Crystal record: Na2LuScSeS3 (Pm)

This crystal was derived from Na2YScSe4 (P2/m) by replacing 75% of the Se by S in an ordered pattern, then replacing Y by Lu.

How was it computed?
We optimised the atoms and lattice with plane-wave r2SCAN in our DFT code, keeping the symmetry. We then ran the hybrid HSE06 (our DFT code) on the result. For comparison we relaxed it with PBEsol (our DFT code).

Computing times, on virtual CPUs of a shared AMD EPYC server
Method | k-points | One run
r2SCAN (our DFT code) | 4×6×4 | 77 s on 1 CPU
PBEsol (our DFT code) | 4×6×4 | 43 s on 1 CPU
r2SCAN+SOC (our DFT code) | 4×6×4 | 95 s on 2 CPUs
HSE06 (our DFT code) | 2×4×2 | 49 s on 1 CPU
PBE0 (our DFT code) | 2×4×2 | 50 s on 1 CPU
One run is the wall time to compute the 8-atom cell from scratch, at fixed geometry with those k-points, plus any analysis of its bands, orbitals and charges, which differs between methods.

The formation energy's elemental references include the S8 molecule.

Where are the atoms?
The crystal is monoclinic (Pm). Its primitive cell in extended XYZ format, in Å:
8
Lattice="6.6936 0 -0.0113 0 3.8652 0 -2.2409 0 6.6724" pbc="T T T"
Na 0.043 0 0.047
Na 3.301 1.933 0.007
Sc 2.208 0 3.292
S 0.041 0 4.762
S 4.405 0 1.852
S 1.158 1.933 1.864
Se 3.3 1.933 4.858
Lu -1.099 1.933 3.3

What is known of its stability?
At 0 K, r2SCAN finds no imaginary vibration at the zone centre.

What does the calculation predict?
Band gap (eV): r2SCAN gives 2.07, HSE06 gives 2.71, PBEsol gives 1.57
Formation energy (eV/atom): r2SCAN gives −2.032, PBEsol gives −1.773
Volume per atom (Å³): r2SCAN gives 21.57, PBEsol gives 21.09
Mean static permittivity: r2SCAN gives 13.8, PBEsol gives 15.2
Bulk modulus (GPa): PBEsol gives 51

In r2SCAN the gap is direct; the valence edge is mainly S p and Se p; the conduction edge is mainly Sc d. PBE0 typically makes a semiconductor's gap 0.5 eV too wide. The hybrid PBE0 in our DFT code disagrees on the band gap, giving 3.42 eV. TM in the program VASP has no result, as its relaxation didn't settle in 14 steps.